Relaxed structures: Nb2RhCo2

In Nb2RhCo2, one Rh atom in 6 was replaced by Ni or Ag. All runs used one cell of 30 atoms, in which the atoms and the lattice relaxed.

Nb2RhCo2 (P4/mbm), relaxed in r2SCAN (our DFT code):
{"group": "P4/mbm", "cell": {"a": 6.825, "c": 2.975}, "sites": [["Co", "4h", 0.1277, 0.3723, 0.5], ["Nb", "4g", 0.1747, 0.6747, 0], ["Rh", "2b", 0, 0, 0.5]]}

Nb2RhCo2 (P4/mbm), relaxed in PBEsol (our DFT code):
{"group": "P4/mbm", "cell": {"a": 6.765, "c": 2.981}, "sites": [["Co", "4h", 0.1279, 0.3721, 0.5], ["Nb", "4g", 0.1743, 0.6743, 0], ["Rh", "2b", 0, 0, 0.5]]}

Nb2RhCo2 (P4/mbm), relaxed in SG4 (VASP):
{"group": "P4/mbm", "cell": {"a": 6.761, "c": 2.979}, "sites": [["Co", "4h", 0.1277, 0.3723, 0.5], ["Nb", "4g", 0.1744, 0.6744, 0], ["Rh", "2b", 0, 0, 0.5]]}

Nb2RhCo2 (P4/mbm), relaxed in r2SCAN+rVV10 (our DFT code):
{"group": "P4/mbm", "cell": {"a": 6.806, "c": 2.968}, "sites": [["Co", "4h", 0.1277, 0.3723, 0.5], ["Nb", "4g", 0.1747, 0.6747, 0], ["Rh", "2b", 0, 0, 0.5]]}

Nb2RhCo2 (P4/mbm), relaxed in HSE06 (our DFT code):
{"group": "P4/mbm", "cell": {"a": 6.828, "c": 2.93}, "sites": [["Co", "4h", 0.1273, 0.3727, 0.5], ["Nb", "4g", 0.1749, 0.6749, 0], ["Rh", "2b", 0, 0, 0.5]]}

Ni substituting for Rh in Nb2RhCo2 (P4/mbm), 1 in 6, relaxed in r2SCAN (our DFT code):
{"group": "P4/m", "cell": {"a": 6.809, "c": 8.935}, "sites": [["Co", "4j", 0.124, 0.3659, 0], ["Co", "8l", 0.1275, 0.3716, 0.3328], ["Nb", "4k", 0.1752, 0.6744, 0.5], ["Nb", "8l", 0.1751, 0.6741, 0.1669], ["Ni", "1a", 0, 0, 0], ["Rh", "1c", 0.5, 0.5, 0], ["Rh", "2g", 0, 0, 0.3314], ["Rh", "2h", 0.5, 0.5, 0.3325]]}

Ni substituting for Rh in Nb2RhCo2 (P4/mbm), 1 in 6, relaxed in PBEsol (our DFT code):
{"group": "P4/m", "cell": {"a": 6.744, "c": 8.966}, "sites": [["Co", "4j", 0.124, 0.3657, 0], ["Co", "8l", 0.1275, 0.3715, 0.3329], ["Nb", "4k", 0.175, 0.6739, 0.5], ["Nb", "8l", 0.1746, 0.674, 0.1668], ["Ni", "1a", 0, 0, 0], ["Rh", "1c", 0.5, 0.5, 0], ["Rh", "2g", 0, 0, 0.3323], ["Rh", "2h", 0.5, 0.5, 0.3322]]}

Ni substituting for Rh in Nb2RhCo2 (P4/mbm), 1 in 6, relaxed in SG4 (VASP):
{"group": "P4/m", "cell": {"a": 6.743, "c": 8.953}, "sites": [["Co", "4j", 0.1239, 0.3662, 0], ["Co", "8l", 0.1272, 0.3717, 0.3329], ["Nb", "4k", 0.1751, 0.6739, 0.5], ["Nb", "8l", 0.1748, 0.6738, 0.1668], ["Ni", "1a", 0, 0, 0], ["Rh", "1c", 0.5, 0.5, 0], ["Rh", "2g", 0, 0, 0.3324], ["Rh", "2h", 0.5, 0.5, 0.3322]]}

Ni substituting for Rh in Nb2RhCo2 (P4/mbm), 1 in 6, relaxed in r2SCAN+rVV10 (our DFT code):
{"group": "P4/m", "cell": {"a": 6.789, "c": 8.912}, "sites": [["Co", "4j", 0.124, 0.3661, 0], ["Co", "8l", 0.1274, 0.3717, 0.3328], ["Nb", "4k", 0.1753, 0.6744, 0.5], ["Nb", "8l", 0.1751, 0.6742, 0.1668], ["Ni", "1a", 0, 0, 0], ["Rh", "1c", 0.5, 0.5, 0], ["Rh", "2g", 0, 0, 0.3315], ["Rh", "2h", 0.5, 0.5, 0.3324]]}

Ni substituting for Rh in Nb2RhCo2 (P4/mbm), 1 in 6, relaxed in HSE06 (our DFT code):
{"group": "P4/m", "cell": {"a": 6.81, "c": 8.805}, "sites": [["Co", "4j", 0.1243, 0.3673, 0], ["Co", "8l", 0.1267, 0.3719, 0.3327], ["Nb", "4k", 0.1758, 0.6748, 0.5], ["Nb", "8l", 0.1764, 0.6734, 0.1671], ["Ni", "1a", 0, 0, 0], ["Rh", "1c", 0.5, 0.5, 0], ["Rh", "2g", 0, 0, 0.3313], ["Rh", "2h", 0.5, 0.5, 0.332]]}

Ag substituting for Rh in Nb2RhCo2 (P4/mbm), 1 in 6, relaxed in r2SCAN (our DFT code):
{"group": "P4/m", "cell": {"a": 6.849, "c": 8.94}, "sites": [["Ag", "1a", 0, 0, 0], ["Co", "4j", 0.1269, 0.3697, 0], ["Co", "8l", 0.1268, 0.3702, 0.3329], ["Nb", "4k", 0.1737, 0.6752, 0.5], ["Nb", "8l", 0.181, 0.6652, 0.1686], ["Rh", "1c", 0.5, 0.5, 0], ["Rh", "2g", 0, 0, 0.334], ["Rh", "2h", 0.5, 0.5, 0.3329]]}

Ag substituting for Rh in Nb2RhCo2 (P4/mbm), 1 in 6, relaxed in PBEsol (our DFT code):
{"group": "P4/m", "cell": {"a": 6.793, "c": 8.943}, "sites": [["Ag", "1a", 0, 0, 0], ["Co", "4j", 0.1273, 0.3698, 0], ["Co", "8l", 0.1271, 0.3701, 0.333], ["Nb", "4k", 0.1735, 0.6746, 0.5], ["Nb", "8l", 0.1804, 0.6652, 0.1685], ["Rh", "1c", 0.5, 0.5, 0], ["Rh", "2g", 0, 0, 0.3342], ["Rh", "2h", 0.5, 0.5, 0.333]]}

Ag substituting for Rh in Nb2RhCo2 (P4/mbm), 1 in 6, relaxed in SG4 (VASP):
{"group": "P4/m", "cell": {"a": 6.79, "c": 8.937}, "sites": [["Ag", "1a", 0, 0, 0], ["Co", "4j", 0.1269, 0.3698, 0], ["Co", "8l", 0.1268, 0.3702, 0.3331], ["Nb", "4k", 0.1736, 0.6745, 0.5], ["Nb", "8l", 0.1804, 0.6652, 0.1685], ["Rh", "1c", 0.5, 0.5, 0], ["Rh", "2g", 0, 0, 0.3343], ["Rh", "2h", 0.5, 0.5, 0.333]]}

Ag substituting for Rh in Nb2RhCo2 (P4/mbm), 1 in 6, relaxed in r2SCAN+rVV10 (our DFT code):
{"group": "P4/m", "cell": {"a": 6.829, "c": 8.916}, "sites": [["Ag", "1a", 0, 0, 0], ["Co", "4j", 0.1268, 0.3696, 0], ["Co", "8l", 0.1268, 0.3702, 0.3329], ["Nb", "4k", 0.1738, 0.675, 0.5], ["Nb", "8l", 0.1808, 0.6655, 0.1686], ["Rh", "1c", 0.5, 0.5, 0], ["Rh", "2g", 0, 0, 0.334], ["Rh", "2h", 0.5, 0.5, 0.333]]}

Ag substituting for Rh in Nb2RhCo2 (P4/mbm), 1 in 6, relaxed in HSE06 (our DFT code):
{"group": "P4/m", "cell": {"a": 6.844, "c": 8.829}, "sites": [["Ag", "1a", 0, 0, 0], ["Co", "4j", 0.1264, 0.3706, 0], ["Co", "8l", 0.1267, 0.3712, 0.333], ["Nb", "4k", 0.1736, 0.6763, 0.5], ["Nb", "8l", 0.1811, 0.6655, 0.169], ["Rh", "1c", 0.5, 0.5, 0], ["Rh", "2g", 0, 0, 0.3335], ["Rh", "2h", 0.5, 0.5, 0.3323]]}
